Relaxed structures: Ag2HgGeSeTe3

The Se and Te atoms of Ag2HgGeSeTe3 were arranged in different patterns on the sites that they share. All patterns used one cell of 16 atoms with 8 of these sites, and the atoms and the lattice relaxed.

Ag2HgGeSeTe3 (Cm), Cm order with 50% unlike pairs, relaxed in r2SCAN (VASP):
{"group": "Cm", "cell": {"a": 8.877, "b": 8.897, "c": 7.589, "beta": 125.07}, "sites": [["Ag", "4b", 0.0162, 0.2309, 0.9993], ["Ge", "2a", 0.4921, 0.5, 0.5259], ["Hg", "2a", 0.4689, 0, 0.5016], ["Se", "2a", 0.3747, 0.5, 0.7396], ["Te", "2a", 0.3557, 0, 0.7837], ["Te", "4b", 0.3907, 0.2694, 0.2647]]}

Ag2HgGeSeTe3 (Cm), Cm order with 50% unlike pairs, relaxed in PBEsol (VASP):
{"group": "Cm", "cell": {"a": 8.788, "b": 8.855, "c": 7.494, "beta": 125.23}, "sites": [["Ag", "4b", 0.0092, 0.2338, 0.9988], ["Ge", "2a", 0.4919, 0.5, 0.5219], ["Hg", "2a", 0.4883, 0, 0.5106], ["Se", "2a", 0.3789, 0.5, 0.7484], ["Te", "2a", 0.36, 0, 0.7818], ["Te", "4b", 0.384, 0.2666, 0.2593]]}

Ag2HgGeSeTe3 (Ama2), relaxed in PBEsol (VASP):
{"group": "Ama2", "cell": {"a": 8.871, "b": 8.756, "c": 12.314}, "sites": [["Ag", "4a", 0, 0, 0.227], ["Ag", "4a", 0, 0, 0.7524], ["Ge", "4b", 0.25, 0.2441, 0.0006], ["Hg", "4b", 0.25, 0.2523, 0.4963], ["Se", "4b", 0.25, 0.0181, 0.1161], ["Te", "4b", 0.25, 0.4839, 0.1282], ["Te", "8c", 0.0164, 0.2576, 0.87]]}

Ag2HgGeSeTe3 (Aem2), Cm order with 42% unlike pairs, relaxed in PBEsol (VASP):
{"group": "Aem2", "cell": {"a": 8.772, "b": 8.861, "c": 12.288}, "sites": [["Ag", "4a", 0, 0, 0.2347], ["Ag", "4b", 0.5, 0, 0.2652], ["Ge", "4c", 0.2595, 0.25, 0.9896], ["Hg", "4c", 0.2509, 0.25, 0.494], ["Se", "4c", 0.4816, 0.25, 0.873], ["Te", "4c", 0.0165, 0.25, 0.8629], ["Te", "8d", 0.2619, 0.0163, 0.1206]]}
